Relaxed structures: ScN

The amount of Re in ScN was varied, by putting it in place of one Sc atom in cells of 54, 32 and 16 atoms. In each cell the atoms and the lattice relaxed.

ScN (Fm-3m), relaxed in PBEsol (Quantum ESPRESSO):
{"group": "Fm-3m", "cell": {"a": 4.466}, "sites": [["N", "4b", 0, 0, 0.5], ["Sc", "4a", 0, 0, 0]]}

ScN (Fm-3m), relaxed in AM05 (VASP):
{"group": "Fm-3m", "cell": {"a": 4.473}, "sites": [["N", "4b", 0, 0, 0.5], ["Sc", "4a", 0, 0, 0]]}

Re substituting for Sc in ScN (Fm-3m), 3.7% Re, relaxed in PBEsol (Quantum ESPRESSO):
{"group": "Fm-3m", "cell": {"a": 13.345}, "sites": [["N", "4b", 0, 0, 0.5], ["N", "24e", 0, 0, 0.1613], ["N", "32f", 0.1662, 0.1662, 0.1662], ["N", "48i", 0, 0.1667, 0.3333], ["Re", "4a", 0, 0, 0], ["Sc", "24e", 0, 0, 0.333], ["Sc", "32f", 0.1665, 0.1665, 0.3335], ["Sc", "48h", 0, 0.1663, 0.1663]]}

Re substituting for Sc in ScN (Fm-3m), 3.7% Re, relaxed in r2SCAN (our DFT code):
{"group": "Fm-3m", "cell": {"a": 13.442}, "sites": [["N", "4b", 0, 0, 0.5], ["N", "24e", 0, 0, 0.1622], ["N", "32f", 0.1662, 0.1662, 0.1662], ["N", "48i", 0, 0.1666, 0.3334], ["Re", "4a", 0, 0, 0], ["Sc", "24e", 0, 0, 0.3331], ["Sc", "32f", 0.1665, 0.1665, 0.3335], ["Sc", "48h", 0, 0.1661, 0.1661]]}

Re substituting for Sc in ScN (Fm-3m), 6.25% Re, spin-polarized, relaxed in PBEsol (Quantum ESPRESSO):
{"group": "Im-3m", "cell": {"a": 8.879}, "sites": [["N", "8c", 0.25, 0.25, 0.25], ["N", "12d", 0, 0.25, 0.5], ["N", "12e", 0, 0, 0.2443], ["Re", "2a", 0, 0, 0], ["Sc", "6b", 0, 0, 0.5], ["Sc", "24h", 0, 0.2495, 0.2495]]}

Re substituting for Sc in ScN (Fm-3m), 6.25% Re, spin-polarized, relaxed in r2SCAN (our DFT code):
{"group": "Im-3m", "cell": {"a": 8.947}, "sites": [["N", "8c", 0.25, 0.25, 0.25], ["N", "12d", 0, 0.25, 0.5], ["N", "12e", 0, 0, 0.2451], ["Re", "2a", 0, 0, 0], ["Sc", "6b", 0, 0, 0.5], ["Sc", "24h", 0, 0.2495, 0.2495]]}

Re substituting for Sc in ScN (Fm-3m), 12.5% Re, relaxed in PBEsol (Quantum ESPRESSO):
{"group": "Fm-3m", "cell": {"a": 8.825}, "sites": [["N", "8c", 0.25, 0.25, 0.25], ["N", "24e", 0, 0, 0.2456], ["Re", "4a", 0, 0, 0], ["Sc", "4b", 0, 0, 0.5], ["Sc", "24d", 0, 0.25, 0.25]]}

Re substituting for Sc in ScN (Fm-3m), 12.5% Re, relaxed in AM05 (VASP):
{"group": "Fm-3m", "cell": {"a": 8.836}, "sites": [["N", "8c", 0.25, 0.25, 0.25], ["N", "24e", 0, 0, 0.2457], ["Re", "4a", 0, 0, 0], ["Sc", "4b", 0, 0, 0.5], ["Sc", "24d", 0, 0.25, 0.25]]}

Re substituting for Sc in ScN (Fm-3m), 12.5% Re, relaxed in r2SCAN (our DFT code):
{"group": "Fm-3m", "cell": {"a": 8.889}, "sites": [["N", "8c", 0.25, 0.25, 0.25], ["N", "24e", 0, 0, 0.2463], ["Re", "4a", 0, 0, 0], ["Sc", "4b", 0, 0, 0.5], ["Sc", "24d", 0, 0.25, 0.25]]}
